Relaxed structures: MoNi2Si3

In MoNi2Si3, a fraction x of the Mo atoms was replaced by W. Every composition used one cell of 12 atoms with 2 of these sites, and the atoms and the lattice relaxed.

MoNi2Si3 (Pmc21), relaxed in PBEsol (VASP):
{"group": "Pmc2_1", "cell": {"a": 3.423, "b": 8.58, "c": 5.169}, "sites": [["Mo", "2a", 0, 0.1038, 0.9997], ["Ni", "2a", 0, 0.2274, 0.5034], ["Ni", "2b", 0.5, 0.4602, 0.4745], ["Si", "2a", 0, 0.3924, 0.16], ["Si", "2b", 0.5, 0.0876, 0.3476], ["Si", "2b", 0.5, 0.2851, 0.805]]}

MoNi2Si3 (Pmc21), relaxed in optPBE-vdW (VASP):
{"group": "Pmc2_1", "cell": {"a": 3.445, "b": 8.774, "c": 5.264}, "sites": [["Mo", "2a", 0, 0.1049, 0.9991], ["Ni", "2a", 0, 0.2254, 0.5021], ["Ni", "2b", 0.5, 0.4622, 0.4782], ["Si", "2a", 0, 0.3896, 0.162], ["Si", "2b", 0.5, 0.0838, 0.345], ["Si", "2b", 0.5, 0.2853, 0.8037]]}

MoNi2Si3 (Pmc21), relaxed in BLYP (SIESTA):
{"group": "Pmc2_1", "cell": {"a": 3.473, "b": 8.919, "c": 5.343}, "sites": [["Mo", "2a", 0, 0.106, 0.9984], ["Ni", "2a", 0, 0.225, 0.5004], ["Ni", "2b", 0.5, 0.4643, 0.4814], ["Si", "2a", 0, 0.3897, 0.1663], ["Si", "2b", 0.5, 0.0822, 0.344], ["Si", "2b", 0.5, 0.2853, 0.7997]]}

MoWNi4Si6 (Pm), relaxed in PBEsol (VASP):
{"group": "Pm", "cell": {"a": 5.166, "b": 3.434, "c": 8.573, "beta": 90.0}, "sites": [["Mo", "1a", 0.5007, 0, 0.8965], ["Ni", "1a", 0.4962, 0, 0.2272], ["Ni", "1a", 0.9961, 0, 0.7726], ["Ni", "1b", 0.0258, 0.5, 0.5403], ["Ni", "1b", 0.5259, 0.5, 0.4601], ["Si", "1a", 0.3403, 0, 0.6075], ["Si", "1a", 0.8404, 0, 0.3931], ["Si", "1b", 0.1536, 0.5, 0.9103], ["Si", "1b", 0.1942, 0.5, 0.2861], ["Si", "1b", 0.6507, 0.5, 0.0879], ["Si", "1b", 0.6948, 0.5, 0.715], ["W", "1a", 0.001, 0, 0.1035]]}

MoWNi4Si6 (Pm), relaxed in optPBE-vdW (VASP):
{"group": "Pm", "cell": {"a": 5.261, "b": 3.455, "c": 8.765, "beta": 90.0}, "sites": [["Mo", "1a", 0.4987, 0, 0.1045], ["Ni", "1a", 0.0025, 0, 0.2253], ["Ni", "1a", 0.5026, 0, 0.775], ["Ni", "1b", 0.4779, 0.5, 0.5379], ["Ni", "1b", 0.9781, 0.5, 0.4619], ["Si", "1a", 0.1618, 0, 0.61], ["Si", "1a", 0.6617, 0, 0.3896], ["Si", "1b", 0.3038, 0.5, 0.2853], ["Si", "1b", 0.3463, 0.5, 0.9158], ["Si", "1b", 0.8047, 0.5, 0.7138], ["Si", "1b", 0.8438, 0.5, 0.0855], ["W", "1a", 0.9985, 0, 0.8953]]}

MoWNi4Si6 (Pm), relaxed in BLYP (SIESTA):
{"group": "Pm", "cell": {"a": 5.339, "b": 3.482, "c": 8.91, "beta": 90.01}, "sites": [["Mo", "1a", 0.4978, 0, 0.1056], ["Ni", "1a", 0.0006, 0, 0.2247], ["Ni", "1a", 0.5008, 0, 0.7755], ["Ni", "1b", 0.4814, 0.5, 0.536], ["Ni", "1b", 0.9815, 0.5, 0.4641], ["Si", "1a", 0.1661, 0, 0.6101], ["Si", "1a", 0.6661, 0, 0.3897], ["Si", "1b", 0.2999, 0.5, 0.2854], ["Si", "1b", 0.3446, 0.5, 0.9176], ["Si", "1b", 0.8011, 0.5, 0.714], ["Si", "1b", 0.8428, 0.5, 0.0832], ["W", "1a", 0.9977, 0, 0.894]]}

WNi2Si3 (Pmc21), relaxed in PBEsol (VASP):
{"group": "Pmc2_1", "cell": {"a": 3.443, "b": 8.568, "c": 5.163}, "sites": [["Ni", "2a", 0, 0.2273, 0.5042], ["Ni", "2b", 0.5, 0.4597, 0.4739], ["Si", "2a", 0, 0.3932, 0.1593], ["Si", "2b", 0.5, 0.0902, 0.3483], ["Si", "2b", 0.5, 0.2862, 0.806], ["W", "2a", 0, 0.1031, 0.9984]]}

WNi2Si3 (Pmc21), relaxed in optPBE-vdW (VASP):
{"group": "Pmc2_1", "cell": {"a": 3.464, "b": 8.757, "c": 5.258}, "sites": [["Ni", "2a", 0, 0.2251, 0.503], ["Ni", "2b", 0.5, 0.4618, 0.4779], ["Si", "2a", 0, 0.3901, 0.1615], ["Si", "2b", 0.5, 0.086, 0.3451], ["Si", "2b", 0.5, 0.2862, 0.8048], ["W", "2a", 0, 0.1043, 0.9979]]}

WNi2Si3 (Pmc21), relaxed in BLYP (SIESTA):
{"group": "Pmc2_1", "cell": {"a": 3.49, "b": 8.903, "c": 5.334}, "sites": [["Ni", "2a", 0, 0.2243, 0.5012], ["Ni", "2b", 0.5, 0.4638, 0.4813], ["Si", "2a", 0, 0.39, 0.1658], ["Si", "2b", 0.5, 0.0836, 0.3435], ["Si", "2b", 0.5, 0.2861, 0.8013], ["W", "2a", 0, 0.1056, 0.997]]}
